Relaxed structures from a DFT study of interstitial Ar in ZrSiO4 (I41/amd)

They can include metastable forms and reference structures, such as a clean host or a free molecule. Learned potentials proposed many of the starting structures, and made any amorphous part.

A periodic cell (1 Ar, 64 O, 16 Si and 16 Zr atoms, charge +1, atomic moments summing to 0.9 μB), relaxed in r2SCAN:
97
Lattice="6.6226 -6.6226 5.988 6.6226 6.6226 5.988 -6.6226 -6.6226 5.988" pbc="T T T"
O -1.206 -1.667 2.657
O 1.218 -1.636 2.674
Si 0.001 -1.659 3.748
Zr 3.313 1.672 3.739
O 3.313 -2.89 4.194
O 3.392 -0.45 4.175
O 0.026 -2.892 4.792
O 0.014 -0.445 4.824
Zr 0.002 -4.963 5.236
Si 3.357 -1.674 5.257
O -4.531 -4.971 5.687
O -2.088 -4.953 5.665
O 2.095 -4.997 5.672
O 4.54 -4.984 5.687
O 2.098 1.627 5.656
O 4.517 1.726 5.667
O 2.13 -1.636 6.315
O 4.552 -1.708 6.369
Si -3.3 -4.976 6.749
Zr 0.064 -1.657 6.743
Si 3.297 1.67 6.74
Si 3.311 -4.985 6.751
Zr 6.617 5.003 6.762
Zr 6.616 -1.739 6.859
O 0.051 -3.741 7.124
O 6.607 0.429 7.089
O -0.052 -6.192 7.22
O 6.623 -6.184 7.175
O 6.633 -3.76 7.2
O 6.593 2.887 7.169
O -3.275 -6.205 7.815
O 3.329 -3.751 7.812
O 3.33 0.441 7.798
O 3.285 2.886 7.808
O 3.287 -6.184 7.862
O -3.294 -3.783 7.855
Zr -3.355 -8.295 8.199
Zr 3.325 -8.287 8.245
Si 0 -4.92 8.232
Zr 3.321 -1.648 8.235
Si 6.617 1.626 8.209
Si 6.639 -4.987 8.261
O -1.306 -8.583 8.514
O 1.134 -8.289 8.679
O 5.426 -1.658 8.68
O -1.196 -1.624 8.678
O 1.243 -1.642 8.673
O 7.85 -1.645 8.663
O 5.418 -4.958 9.321
O 7.86 -4.994 9.315
O 1.217 -4.861 9.309
O -1.221 -4.762 9.299
O 5.404 1.622 9.289
O 7.84 1.622 9.28
Si -0.185 -8.424 9.627
Zr 3.367 -4.895 9.735
Si 0.019 -1.583 9.729
Zr 3.319 1.64 9.728
Zr 9.928 1.651 9.73
Si 6.647 -1.652 9.757
O 3.349 -9.529 10.131
O 3.349 -2.84 10.116
O 3.294 -0.422 10.146
O 3.583 -7.121 10.217
O 9.915 -2.862 10.174
O 9.942 -0.43 10.153
O -0.778 -7.056 10.427
O 6.655 -2.88 10.806
O -0.009 -2.781 10.833
O 0.02 -0.384 10.811
O 6.636 -0.434 10.82
O 0.004 -9.444 10.86
Ar 1.334 -6.873 10.91
Zr 0.008 -11.585 11.239
Zr 6.636 -4.981 11.242
Zr -0.087 -4.756 11.216
Si 3.303 -1.641 11.213
Si 9.928 -1.637 11.242
Si 3.47 -8.392 11.271
O 4.55 -4.927 11.666
O 2.125 -4.699 11.652
O 2.081 -1.656 12.285
O 4.526 -1.644 12.259
O 8.716 -1.628 12.326
O 11.152 -1.634 12.313
O 2.243 -8.512 12.376
O 4.648 -8.384 12.353
Si 3.319 -4.919 12.728
Zr 6.614 -1.669 12.7
O 6.679 -3.772 13.124
O 6.634 -6.195 13.166
O 3.287 -6.203 13.729
O 3.308 -3.753 13.846
Zr 3.356 -8.304 14.236
Si 6.633 -4.966 14.224
O 5.411 -4.943 15.299
O 7.844 -4.945 15.31

A periodic cell (64 O, 16 Si and 16 Zr atoms), relaxed in HSE06:
96
Lattice="6.6226 -6.6226 5.988 6.6226 6.6226 5.988 -6.6226 -6.6226 5.988" pbc="T T T"
O -1.216 -1.656 2.666
O 1.216 -1.656 2.667
Si 0 -1.656 3.743
Zr 3.311 1.656 3.742
O 3.311 -2.872 4.163
O 3.311 -0.44 4.164
O 0 -2.872 4.818
O 0 -0.44 4.818
Zr 0 -4.967 5.24
Si 3.311 -1.656 5.239
O -4.527 -4.967 5.66
O -2.095 -4.967 5.661
O 2.095 -4.967 5.66
O 4.527 -4.967 5.66
O 2.095 1.656 5.661
O 4.527 1.656 5.66
O 2.095 -1.656 6.316
O 4.527 -1.655 6.316
Si -3.311 -4.967 6.737
Si 3.311 -4.967 6.737
Zr 0 -1.656 6.736
Zr 6.623 -1.656 6.736
Si 3.311 1.655 6.737
Zr 6.623 4.967 6.736
O 0 -6.183 7.158
O 6.623 -6.183 7.158
O 0 -3.751 7.158
O 6.623 -3.751 7.158
O 6.623 0.44 7.158
O 6.623 2.872 7.157
O -3.311 -6.183 7.813
O 3.311 -6.183 7.813
O -3.311 -3.751 7.813
O 3.311 -3.751 7.812
O 3.311 0.44 7.813
O 3.311 2.871 7.813
Zr -3.311 -8.278 8.234
Zr 3.311 -8.278 8.234
Si 0 -4.967 8.233
Si 6.623 -4.967 8.234
Zr 3.311 -1.656 8.233
Si 6.623 1.656 8.233
O -1.216 -8.278 8.654
O 1.216 -8.278 8.655
O -1.216 -1.656 8.654
O 1.216 -1.656 8.655
O 5.407 -1.656 8.655
O 7.839 -1.656 8.655
O -1.216 -4.967 9.31
O 1.216 -4.967 9.31
O 5.407 -4.967 9.31
O 7.839 -4.967 9.31
O 5.407 1.656 9.309
O 7.838 1.656 9.31
Si 0 -8.278 9.731
Zr 3.311 -4.967 9.73
Si 0 -1.656 9.731
Si 6.623 -1.656 9.731
Zr 3.311 1.656 9.731
Zr 9.934 1.656 9.731
O 3.311 -9.494 10.152
O 3.311 -7.062 10.152
O 3.311 -2.872 10.152
O 9.934 -2.872 10.152
O 3.311 -0.439 10.152
O 9.934 -0.44 10.151
O 0 -9.494 10.807
O 0 -7.062 10.807
O 0 -2.872 10.807
O 6.622 -2.872 10.807
O 0 -0.44 10.807
O 6.623 -0.44 10.807
Zr 0 -11.59 11.228
Si 3.311 -8.278 11.228
Zr 0 -4.967 11.228
Zr 6.623 -4.967 11.227
Si 3.311 -1.655 11.227
Si 9.934 -1.655 11.227
O 2.095 -4.967 11.648
O 4.527 -4.967 11.649
O 2.095 -8.278 12.304
O 4.527 -8.278 12.304
O 2.095 -1.656 12.304
O 4.527 -1.656 12.304
O 8.718 -1.656 12.304
O 11.15 -1.656 12.304
Si 3.311 -4.967 12.725
Zr 6.623 -1.656 12.725
O 6.623 -6.183 13.146
O 6.623 -3.751 13.146
O 3.311 -6.183 13.801
O 3.311 -3.751 13.801
Zr 3.311 -8.279 14.222
Si 6.623 -4.967 14.221
O 5.407 -4.967 15.298
O 7.838 -4.967 15.298

A periodic cell (1 Ar, 64 O, 16 Si and 16 Zr atoms, charge +2), relaxed in HSE06:
97
Lattice="6.6226 -6.6226 5.988 6.6226 6.6226 5.988 -6.6226 -6.6226 5.988" pbc="T T T"
O 1.163 -1.631 2.62
O -1.258 -1.619 2.657
Si -0.029 -1.632 3.72
Zr 3.337 1.708 3.715
O 3.151 -0.384 4.027
O 3.326 -2.811 4.128
O 0.02 -2.852 4.784
O -0.004 -0.427 4.805
Si 3.301 -1.554 5.149
Zr 0.034 -4.931 5.229
O 4.566 -4.964 5.613
O -2.043 -4.931 5.635
O 2.129 -4.917 5.628
O 4.581 1.705 5.614
O -4.481 -4.929 5.655
O 2.142 1.64 5.654
O 4.787 -0.992 5.784
O 2.164 -1.558 6.305
O 4.529 -2.254 6.492
Si 3.348 -4.969 6.712
Si -3.253 -4.908 6.717
Zr 0.014 -1.648 6.679
Si 3.373 1.646 6.71
Zr 6.583 5.048 6.766
Zr 6.657 -1.684 6.86
O 0.007 -3.718 7.1
O 6.696 0.492 7.061
O 0.074 -6.172 7.227
O 6.653 -6.146 7.164
O 6.721 -3.737 7.217
O 6.63 2.941 7.16
O 3.291 -6.189 7.792
O -3.251 -6.123 7.779
O 3.331 -3.776 7.828
O -3.279 -3.696 7.796
O 3.411 0.425 7.781
O 3.393 2.865 7.786
Zr 3.269 -8.31 8.218
Zr -3.376 -8.212 8.173
Si 0.037 -4.887 8.222
Si 6.664 1.663 8.186
Si 6.66 -4.955 8.269
Zr 3.275 -1.665 8.272
O 1.086 -8.778 8.581
O -1.3 -8.389 8.593
O -1.214 -1.625 8.612
O 1.211 -1.606 8.631
O 5.434 -1.561 8.653
O 7.853 -1.591 8.663
Si -0.255 -9.328 9.35
O 5.425 -4.959 9.299
O -1.169 -4.87 9.315
O 7.866 -4.944 9.33
O 1.244 -4.723 9.3
O 5.469 1.649 9.279
O 7.877 1.679 9.276
Zr 3.332 -4.944 9.707
Si 6.635 -1.592 9.742
Si -0.014 -1.519 9.679
Zr 3.401 1.666 9.695
Zr 9.893 1.729 9.708
O 3.317 -9.49 10.143
O 3.238 -7.065 10.111
O 3.306 -2.834 10.137
O 9.932 -2.811 10.136
O 3.308 -0.409 10.127
O 9.964 -0.377 10.133
Ar 0.451 -6.96 10.368
O -0.07 -0.279 10.708
O 6.614 -2.826 10.775
O -0.008 -2.68 10.824
O 6.655 -0.388 10.821
O -0.003 -9.479 10.926
Si 3.305 -8.268 11.212
Zr 6.647 -4.955 11.179
Zr 0.02 -4.63 11.232
Si 3.298 -1.612 11.21
Si 9.934 -1.596 11.213
Zr 0.093 -11.571 11.329
O 2.104 -4.912 11.637
O 4.539 -4.938 11.61
O 2.092 -8.241 12.311
O 4.532 -8.24 12.271
O 2.062 -1.583 12.267
O 4.517 -1.608 12.268
O 8.718 -1.603 12.298
O 11.145 -1.617 12.299
Si 3.339 -4.918 12.702
Zr 6.617 -1.623 12.671
O 6.722 -3.79 12.982
O 6.589 -6.208 13.159
O 3.409 -6.108 13.817
O 3.29 -3.703 13.777
Si 6.816 -4.956 14.106
Zr 3.342 -8.231 14.211
O 7.958 -5.006 15.234
O 5.684 -4.338 15.197

A periodic cell (1 Ar, 64 O, 16 Si and 16 Zr atoms, charge +1, net moment 1 μB), relaxed in HSE06:
97
Lattice="6.6226 -6.6226 5.988 6.6226 6.6226 5.988 -6.6226 -6.6226 5.988" pbc="T T T"
O -1.22 -1.669 2.666
O 1.217 -1.652 2.689
Si -0.011 -1.647 3.754
Zr 3.316 1.614 3.771
O 3.302 -2.858 4.204
O 3.31 -0.443 4.176
O -0.032 -0.422 4.824
O -0.015 -2.836 4.864
Zr -0.048 -4.944 5.252
Si 3.295 -1.633 5.269
O 4.509 1.666 5.644
O -4.549 -4.983 5.674
O -2.117 -4.999 5.679
O 2.094 -4.974 5.668
O 4.503 -4.961 5.687
O 2.093 1.637 5.661
O 4.51 -1.666 6.333
O 2.078 -1.631 6.328
Si -3.328 -5.044 6.734
Zr -0.004 -1.667 6.734
Zr 6.57 -1.722 6.743
Si 3.307 1.659 6.74
Zr 6.615 4.979 6.733
Si 3.288 -4.971 6.771
O 6.641 -6.197 7.145
O 6.588 -3.785 7.117
O 6.585 2.906 7.136
O -0.008 -6.191 7.154
O 0.015 -3.764 7.174
O 6.37 0.502 7.211
O -3.331 -6.238 7.821
O 3.298 -6.186 7.835
O -3.304 -3.851 7.844
O 3.28 -3.745 7.822
O 3.294 0.449 7.821
O 3.285 2.887 7.79
Ar 8.639 0.26 7.922
Zr -3.32 -8.281 8.238
Zr 3.307 -8.284 8.234
Si 0.005 -4.986 8.246
Si 6.631 -4.982 8.218
Zr 3.294 -1.638 8.256
Si 6.471 1.762 8.271
O 1.206 -1.63 8.646
O -1.228 -8.264 8.676
O 1.212 -8.252 8.661
O 7.803 -1.908 8.654
O -1.21 -1.727 8.657
O 5.384 -1.693 8.665
O -1.216 -4.989 9.323
O 1.21 -4.993 9.336
O 5.413 -4.979 9.268
O 7.848 -4.966 9.297
O 5.292 1.754 9.357
O 7.687 1.878 9.389
Si 0 -8.264 9.744
Zr 3.318 -4.953 9.707
Si 0.01 -1.671 9.734
Si 6.611 -1.702 9.733
Zr 3.252 1.657 9.735
Zr 9.947 1.746 9.865
O 3.264 -9.502 10.115
O 3.256 -2.846 10.125
O 9.957 -0.433 10.085
O 3.361 -7.058 10.208
O 9.962 -2.885 10.158
O 3.298 -0.428 10.167
O 6.643 -0.426 10.744
O -0.021 -9.492 10.813
O 0.018 -2.884 10.805
O -0.021 -0.447 10.797
O 0.019 -7.068 10.857
O 6.625 -2.866 10.853
Zr -0.004 -11.601 11.226
Si 3.31 -8.325 11.226
Zr -0.02 -4.963 11.245
Zr 6.662 -4.951 11.198
Si 3.299 -1.655 11.228
Si 9.94 -1.628 11.205
O 4.614 -4.665 11.501
O 2.179 -4.948 11.662
O 4.527 -8.477 12.3
O 2.1 -8.382 12.309
O 2.093 -1.676 12.318
O 4.518 -1.679 12.307
O 8.72 -1.624 12.28
O 11.148 -1.624 12.291
Si 3.489 -4.801 12.61
Zr 6.627 -1.652 12.725
O 6.542 -6.169 13.152
O 6.621 -3.736 13.174
O 4.095 -6.177 13.404
O 3.31 -3.801 13.858
Zr 3.392 -8.508 14.21
Si 6.58 -4.951 14.238
O 7.802 -4.985 15.302
O 5.385 -4.919 15.355

A periodic cell (1 Ar, 64 O, 16 Si and 16 Zr atoms), relaxed in HSE06:
97
Lattice="6.6226 -6.6226 5.988 6.6226 6.6226 5.988 -6.6226 -6.6226 5.988" pbc="T T T"
O 1.207 -1.667 2.645
O -1.18 -2.245 2.749
Si 0.007 -1.797 3.749
Zr 3.362 1.642 3.748
O 3.337 -2.877 4.154
O 3.319 -0.453 4.153
O -0.07 -0.48 4.721
O 0.139 -2.91 4.91
Zr 0.01 -4.988 5.24
Si 3.321 -1.664 5.236
O -4.452 -4.915 5.588
O 2.088 -4.876 5.576
O -2.057 -4.965 5.657
O 4.519 -5.039 5.749
O 2.105 1.601 5.671
O 4.542 1.653 5.674
O 4.541 -1.654 6.307
O 2.113 -1.639 6.322
Si -3.285 -4.97 6.72
Si 3.209 -4.953 6.732
Zr 0.015 -1.668 6.738
Zr 6.635 -1.613 6.714
Si 3.314 1.612 6.736
Zr 6.68 4.865 6.726
O 7.073 -5.979 7.114
O 6.698 -3.633 7.122
O 6.621 0.434 7.146
O 6.718 2.819 7.095
O 0.007 -6.191 7.165
O 0.023 -3.754 7.189
O -3.282 -6.192 7.792
O 2.811 -6.118 7.785
O -3.298 -3.755 7.793
O 3.322 -3.742 7.817
O 3.348 0.409 7.818
O 3.257 2.816 7.825
Ar 5.068 -6.669 8.046
Zr 3.242 -8.393 8.236
Zr -3.301 -8.284 8.229
Si 0.018 -4.976 8.241
Si 6.812 -4.792 8.23
Zr 3.33 -1.657 8.236
Si 6.642 1.645 8.226
O -1.224 -8.276 8.641
O 1.197 -8.333 8.641
O -1.207 -1.655 8.662
O 1.226 -1.632 8.669
O 5.418 -1.64 8.666
O 7.857 -1.648 8.657
O -1.203 -4.986 9.311
O 5.558 -4.693 9.315
O 5.429 1.624 9.302
O 7.865 1.644 9.278
O 1.191 -4.906 9.37
O 7.945 -4.864 9.366
Si -0.016 -8.295 9.718
Zr 3.263 -4.937 9.729
Si 6.641 -1.653 9.733
Si 0.006 -1.643 9.741
Zr 3.331 1.64 9.731
Zr 9.955 1.639 9.731
O 3.238 -9.503 10.148
O 3.342 -7.075 10.11
O 9.948 -2.893 10.122
O 3.309 -2.877 10.151
O 9.941 -0.46 10.174
O 3.322 -0.446 10.161
O -0.014 -9.501 10.788
O 0.014 -7.066 10.777
O 0.025 -2.874 10.808
O 6.662 -2.843 10.842
O 6.652 -0.438 10.811
O -0.015 -0.459 10.863
Zr 0.057 -11.577 11.242
Si 3.32 -8.275 11.212
Zr 0.013 -4.982 11.221
Zr 6.641 -4.96 11.203
Si 3.328 -1.664 11.225
Si 9.947 -1.704 11.222
O 2.124 -4.994 11.636
O 4.537 -4.984 11.607
O 4.543 -8.316 12.281
O 2.111 -8.234 12.294
O 11.157 -1.806 12.293
O 2.111 -1.692 12.299
O 4.54 -1.664 12.296
O 8.728 -1.727 12.3
Si 3.344 -4.983 12.715
Zr 6.629 -1.668 12.714
O 6.612 -6.203 13.122
O 6.614 -3.773 13.144
O 3.348 -6.195 13.796
O 3.34 -3.762 13.786
Zr 3.322 -8.29 14.214
Si 6.619 -4.995 14.217
O 5.413 -4.993 15.311
O 7.84 -5.015 15.291

A periodic cell (1 Ar, 64 O, 16 Si and 16 Zr atoms, charge -1, net moment 1 μB), relaxed in HSE06:
97
Lattice="6.6226 -6.6226 5.988 6.6226 6.6226 5.988 -6.6226 -6.6226 5.988" pbc="T T T"
O 1.183 -1.679 2.644
O -1.238 -1.732 2.681
Si -0.007 -1.665 3.738
Zr 3.347 1.676 3.729
O 3.29 -0.419 4.148
O 3.279 -2.85 4.177
O 0.027 -2.865 4.833
O -0.031 -0.436 4.806
Zr 0.047 -4.961 5.227
Si 3.297 -1.625 5.237
O -1.982 -4.876 5.622
O 4.479 -4.884 5.608
O -4.338 -4.55 5.626
O 2.086 -4.969 5.67
O 4.514 1.641 5.671
O 2.084 1.653 5.655
O 2.087 -1.623 6.324
O 4.519 -1.624 6.311
Ar -4.908 -6.549 6.745
Si 3.314 -4.952 6.731
Si -3.134 -4.777 6.743
Zr 6.626 -1.653 6.731
Zr -0.006 -1.649 6.743
Si 3.294 1.65 6.743
Zr 6.541 4.897 6.744
O 0.023 -6.17 7.178
O 6.069 -6.154 7.248
O 0.002 -3.734 7.176
O 6.622 -3.748 7.175
O 6.637 0.418 7.16
O 6.57 2.832 7.153
O 3.291 -6.162 7.815
O 3.313 -3.73 7.788
O 3.297 0.44 7.831
O 3.283 2.871 7.815
O -2.906 -5.983 7.859
O -3.234 -3.627 7.865
Zr -3.281 -8.298 8.22
Zr 3.308 -8.262 8.238
Si 0.012 -4.95 8.25
Zr 3.305 -1.641 8.238
Si 6.616 1.629 8.235
Si 6.499 -4.967 8.251
O -1.184 -8.273 8.651
O 1.234 -8.262 8.673
O 1.207 -1.673 8.68
O -1.222 -1.617 8.654
O 5.405 -1.63 8.656
O 7.833 -1.646 8.661
O 7.811 -5.039 9.234
O 1.237 -4.94 9.315
O 5.406 1.629 9.301
O 7.842 1.659 9.298
O -1.16 -4.904 9.376
O 5.381 -4.845 9.409
Si 0.012 -8.254 9.737
Zr 3.303 -4.963 9.738
Si -0.022 -1.65 9.748
Si 6.617 -1.649 9.737
Zr 9.951 1.684 9.736
Zr 3.32 1.704 9.758
O 3.362 -9.426 10.098
O 3.418 -2.885 10.065
O 3.327 -7.028 10.16
O 9.894 -2.86 10.173
O 3.227 -0.453 10.241
O 9.925 -0.424 10.176
O -0.007 -9.45 10.823
O 0.003 -7.032 10.801
O -0.087 -2.881 10.805
O 6.638 -2.861 10.819
O -0.036 -0.46 10.842
O 6.62 -0.433 10.813
Si 3.316 -8.254 11.224
Zr 0.004 -4.958 11.237
Zr 6.624 -4.96 11.237
Si 3.299 -1.766 11.223
Si 9.895 -1.65 11.239
Zr -0.032 -11.547 11.253
O 2.103 -4.975 11.659
O 4.536 -4.953 11.687
O 2.113 -2.194 12.228
O 4.532 -8.266 12.298
O 2.096 -8.243 12.295
O 11.098 -1.696 12.322
O 4.519 -1.645 12.298
O 8.685 -1.628 12.315
Si 3.314 -4.952 12.743
Zr 6.612 -1.64 12.743
O 6.642 -6.18 13.151
O 6.643 -3.746 13.164
O 3.298 -6.181 13.804
O 3.382 -3.787 13.866
Zr 3.305 -8.219 14.246
Si 6.641 -4.969 14.237
O 5.416 -4.986 15.297
O 7.847 -4.976 15.326

A periodic cell (1 Ar, 64 O, 16 Si and 16 Zr atoms, charge -2), relaxed in HSE06:
97
Lattice="6.6226 -6.6226 5.988 6.6226 6.6226 5.988 -6.6226 -6.6226 5.988" pbc="T T T"
O -1.22 -1.651 2.639
O 1.207 -1.745 2.726
Zr 3.311 1.67 3.705
Si -0.045 -1.667 3.756
O 3.273 -0.491 4.11
O -0.248 -2.85 4.848
O 0.014 -0.436 4.816
Ar 2.266 -3.027 5.122
Zr 0.007 -5.006 5.247
O 4.604 1.964 5.622
O -4.542 -4.998 5.68
O -2.091 -5.006 5.681
O 4.516 -4.987 5.659
Si 3.36 -0.574 5.734
O 2.036 1.847 5.674
O 2.058 -5.392 5.752
O 4.477 -1.596 6.409
O 2.058 -1.194 6.587
Si 3.301 -5.102 6.736
Si -3.317 -5.013 6.745
Zr 6.566 -1.669 6.736
Si 3.37 1.476 6.666
Zr -0.027 -1.616 6.781
Zr 6.65 4.938 6.77
O -0.041 -6.166 7.123
O 6.609 -3.76 7.144
O 0.064 -3.737 7.142
O 6.625 -6.197 7.172
O 6.579 0.426 7.182
O 6.675 2.851 7.173
O -3.302 -6.196 7.834
O -3.321 -3.767 7.796
O 3.239 -3.83 7.782
O 3.342 2.784 7.79
O 3.412 -6.269 7.857
O 3.408 0.459 8.063
Zr 3.324 -8.407 8.213
Si 0.002 -4.965 8.207
Si 6.619 -4.971 8.228
Zr -3.213 -8.408 8.288
Zr 3.282 -1.682 8.341
Si 6.644 1.646 8.254
O -1.102 -8.035 8.569
O 1.262 -8.297 8.686
O -1.215 -1.676 8.665
O 1.193 -1.689 8.727
O 5.389 -1.73 8.687
O 7.811 -1.656 8.652
O 1.207 -5.024 9.277
O 5.413 -4.952 9.306
O 7.842 -4.957 9.292
O -1.221 -4.935 9.27
O 7.854 1.623 9.339
O 5.448 1.663 9.349
O -2.562 -9.706 9.588
Zr 10.021 1.681 9.599
Si 0.002 -8.262 9.726
Zr 3.309 -5.049 9.696
Si 6.609 -1.682 9.742
Si -0.023 -1.667 9.773
Zr 3.335 1.631 9.754
O 9.893 -2.874 10.099
O 9.983 -0.492 10.106
O 3.325 -9.531 10.167
O 3.339 -7.116 10.153
O 3.271 -2.947 10.187
O 3.322 -0.51 10.238
O -0.015 -9.503 10.779
O -0.061 -7.073 10.837
O 0.027 -2.887 10.827
O 6.625 -2.883 10.823
O 6.572 -0.466 10.81
O 0 -0.463 10.853
Zr -0.015 -11.61 11.224
Si 3.299 -8.311 11.238
Zr -0.03 -4.958 11.211
Zr 6.646 -4.952 11.233
Si 9.945 -1.68 11.208
Si 3.297 -1.739 11.284
O 2.065 -5.147 11.555
O 4.513 -5.016 11.614
O 2.062 -8.304 12.291
O 4.495 -8.27 12.342
O 4.537 -1.768 12.327
O 2.071 -1.678 12.327
O 8.731 -1.692 12.294
O 11.163 -1.7 12.278
Si 3.259 -5.061 12.635
Zr 6.64 -1.641 12.738
O 6.616 -6.156 13.123
O 6.554 -3.725 13.214
O 3.064 -3.83 13.615
O 3.332 -6.231 13.762
Zr 3.288 -8.295 14.227
Si 6.65 -4.979 14.231
O 5.469 -5.204 15.303
O 7.855 -4.956 15.311

A periodic cell (64 O, 16 Si and 16 Zr atoms), relaxed in DD-RSH-CAM:
96
Lattice="6.6226 -6.6226 5.988 6.6226 6.6226 5.988 -6.6226 -6.6226 5.988" pbc="T T T"
O -1.208 -1.656 2.666
O 1.208 -1.656 2.666
Si 0 -1.656 3.742
Zr 3.312 1.656 3.743
O 3.311 -2.864 4.163
O 3.311 -0.447 4.163
O 0 -2.864 4.819
O 0 -0.447 4.819
Zr 0 -4.967 5.239
Si 3.311 -1.656 5.239
O -4.52 -4.967 5.66
O -2.103 -4.967 5.66
O 2.103 -4.967 5.66
O 4.52 -4.967 5.66
O 2.103 1.656 5.66
O 4.52 1.656 5.661
O 2.103 -1.656 6.316
O 4.52 -1.656 6.316
Si -3.311 -4.967 6.736
Si 3.311 -4.967 6.737
Zr 0 -1.655 6.737
Zr 6.623 -1.655 6.737
Si 3.311 1.656 6.737
Zr 6.623 4.967 6.737
O 0 -6.175 7.157
O 6.623 -6.175 7.157
O 0 -3.759 7.157
O 6.623 -3.759 7.157
O 6.623 0.447 7.157
O 6.623 2.864 7.157
O -3.311 -6.175 7.813
O 3.311 -6.175 7.813
O -3.311 -3.759 7.813
O 3.311 -3.759 7.813
O 3.311 0.447 7.813
O 3.311 2.864 7.813
Zr -3.312 -8.278 8.233
Zr 3.311 -8.278 8.233
Si 0 -4.967 8.234
Si 6.623 -4.967 8.234
Zr 3.311 -1.655 8.233
Si 6.623 1.656 8.234
O -1.209 -8.278 8.654
O 1.208 -8.278 8.654
O -1.209 -1.656 8.654
O 1.209 -1.656 8.655
O 5.414 -1.656 8.654
O 7.831 -1.656 8.654
O -1.209 -4.967 9.31
O 1.209 -4.967 9.31
O 5.414 -4.967 9.31
O 7.831 -4.967 9.31
O 5.414 1.656 9.31
O 7.831 1.656 9.31
Si 0 -8.278 9.731
Zr 3.311 -4.967 9.731
Si 0 -1.656 9.73
Si 6.623 -1.656 9.73
Zr 3.311 1.656 9.73
Zr 9.934 1.655 9.73
O 3.311 -9.487 10.151
O 3.311 -7.07 10.151
O 3.311 -2.864 10.151
O 9.934 -2.864 10.151
O 3.312 -0.447 10.151
O 9.934 -0.447 10.151
O 0 -9.487 10.807
O 0 -7.07 10.807
O 0 -2.864 10.807
O 6.622 -2.864 10.807
O 0 -0.447 10.807
O 6.623 -0.447 10.807
Zr 0 -11.59 11.227
Si 3.311 -8.278 11.228
Zr 0 -4.967 11.227
Zr 6.623 -4.967 11.228
Si 3.311 -1.656 11.228
Si 9.934 -1.656 11.228
O 2.103 -4.967 11.648
O 4.52 -4.967 11.648
O 2.103 -8.278 12.304
O 4.52 -8.278 12.304
O 2.103 -1.656 12.304
O 4.52 -1.656 12.304
O 8.726 -1.656 12.304
O 11.142 -1.656 12.304
Si 3.311 -4.967 12.725
Zr 6.623 -1.656 12.725
O 6.623 -6.175 13.145
O 6.623 -3.759 13.145
O 3.311 -6.175 13.801
O 3.311 -3.759 13.801
Zr 3.311 -8.278 14.222
Si 6.623 -4.967 14.222
O 5.414 -4.967 15.298
O 7.831 -4.967 15.298

A periodic cell (1 Ar, 64 O, 16 Si and 16 Zr atoms, charge +2), relaxed in DD-RSH-CAM:
97
Lattice="6.6226 -6.6226 5.988 6.6226 6.6226 5.988 -6.6226 -6.6226 5.988" pbc="T T T"
O 1.155 -1.638 2.616
O -1.247 -1.623 2.656
Si -0.027 -1.637 3.719
Zr 3.334 1.728 3.705
O 3.122 -0.372 3.984
O 3.301 -2.805 4.127
O 0.02 -2.845 4.788
O 0.006 -0.437 4.802
Si 3.234 -1.524 5.088
Zr 0.02 -4.929 5.237
O 4.55 -4.958 5.612
O -2.057 -4.921 5.634
O 2.128 -4.915 5.636
O 2.164 1.628 5.644
O 4.583 1.713 5.606
O -4.487 -4.918 5.656
O 4.704 -1.092 5.728
O 2.182 -1.581 6.299
O 4.617 -2.245 6.587
Si 3.346 -4.964 6.716
Si -3.262 -4.902 6.711
Zr 0.007 -1.642 6.682
Si 3.386 1.643 6.702
Zr 6.587 5.05 6.768
Zr 6.652 -1.688 6.901
O 0.007 -3.719 7.107
O 6.664 0.485 7.077
O 0.06 -6.158 7.225
O 6.646 -6.143 7.173
O 6.719 -3.752 7.225
O 6.628 2.93 7.156
O 3.299 -6.184 7.79
O -3.255 -6.113 7.764
O 3.324 -3.79 7.843
O -3.279 -3.699 7.796
O 3.439 0.424 7.764
O 3.395 2.856 7.777
Zr -3.373 -8.212 8.137
Zr 3.28 -8.313 8.222
Si 0.033 -4.885 8.225
Si 6.649 1.661 8.186
Si 6.656 -4.958 8.277
Zr 3.295 -1.665 8.273
O 1.064 -8.781 8.582
O -1.307 -8.414 8.584
O -1.205 -1.604 8.616
O 1.208 -1.6 8.62
O 5.453 -1.558 8.704
O 7.855 -1.601 8.675
O 5.431 -4.958 9.309
O -1.167 -4.858 9.313
O 7.858 -4.94 9.332
O 1.233 -4.743 9.302
O 5.469 1.658 9.282
O 7.857 1.68 9.275
Si -0.263 -9.328 9.36
Zr 3.328 -4.945 9.709
Si -0.004 -1.506 9.676
Zr 3.401 1.663 9.69
Zr 9.853 1.726 9.709
Si 6.657 -1.587 9.767
O 3.32 -9.482 10.136
O 3.233 -7.073 10.113
O 3.3 -2.826 10.135
O 9.936 -2.796 10.137
O 3.31 -0.414 10.126
O 9.955 -0.377 10.14
Ar 0.426 -6.968 10.399
O -0.053 -0.275 10.708
O 6.635 -2.815 10.792
O -0.002 -2.668 10.816
O 6.681 -0.386 10.838
O -0.009 -9.481 10.93
Si 3.302 -8.271 11.211
Zr 6.647 -4.955 11.179
Zr 0.018 -4.618 11.227
Si 3.303 -1.611 11.203
Si 9.938 -1.59 11.217
Zr 0.084 -11.565 11.345
O 2.105 -4.907 11.642
O 4.528 -4.939 11.618
O 2.103 -8.252 12.312
O 4.525 -8.241 12.27
O 2.073 -1.586 12.261
O 4.515 -1.61 12.259
O 8.737 -1.603 12.31
O 11.149 -1.616 12.294
Si 3.334 -4.918 12.704
Zr 6.625 -1.63 12.67
O 6.751 -3.799 12.964
O 6.598 -6.192 13.148
O 3.388 -6.105 13.816
O 3.289 -3.713 13.782
Si 6.849 -4.945 14.092
Zr 3.344 -8.226 14.209
O 7.992 -5.033 15.196
O 5.738 -4.319 15.184
